TaCuAl6 (P4/mmm)

This crystal was built from TaMoAl6 (P4/mmm; itself made from NbMoAl6 by substitution) by replacing Mo by Cu.

VASP relaxed the cell in PBEsol, with PBE PAW potentials (Al, Cu, Ta_pv), a 500 eV cutoff, Gaussian smearing of 0.1 eV. A copy was also relaxed with the machine-learned potential PET-OMAD-S and LDA (ABINIT).

Computing times, on virtual CPUs of a shared Intel Xeon server
Method | k-points | One run
PBEsol (VASP) | 10×10×5 | not given
LDA (ABINIT) | 10×10×5 | 3.9 min on 16 CPUs
r2SCAN (VASP) | 10×10×5 | not given
PET-OMAD-S | n/a | under 1 s on 1 CPU
One run is the wall time to compute the 8-atom cell from scratch, at fixed geometry with those k-points, plus any analysis of its bands, orbitals and charges, which differs between methods.

The thermal expansion is from quasi-harmonic theory to first order, for the perfect crystal. Against 85 measured crystals, PBEsol's mean coefficient was typically 8% off in insulators and 12% in metals, mostly too low, and one time in ten a quarter off or more. The phonons were computed in supercells, with k-meshes of their own and a smearing of 0.3 eV. The heat capacity is that of harmonic phonons and any free electrons at the static lattice, with the work of expansion. Against 97 measured crystals, PBEsol's heat capacity was typically 1.5% off, and one time in ten 5% or more.

Tetragonal, P4/mmm (No. 123), with a = 3.882 Å, c = 8.101 Å
Al 1c (1/2, 1/2, 0), 1b (0, 0, 1/2), 4i (0, 1/2, 0.243)
Cu 1a (0, 0, 0)
Ta 1d (1/2, 1/2, 1/2)

At 0 K, PBEsol finds no imaginary vibration at the zone centre.

Method | Formation energy (eV/atom) | Volume per atom (Å³) | Mean linear thermal expansion coefficient at 300 K (10⁻⁶/K) | Heat capacity at constant pressure at 300 K (J/(K·mol of atoms))
PBEsol | −0.103 | 15.26 | 18.09 | 23.9
PET-OMAD-S | −0.127 | 15.19 | n/a | n/a
LDA | −0.108 | 14.75 | n/a | n/a

It has no band gap in PBEsol, and the states at the Fermi level are mainly Ta d and Al p.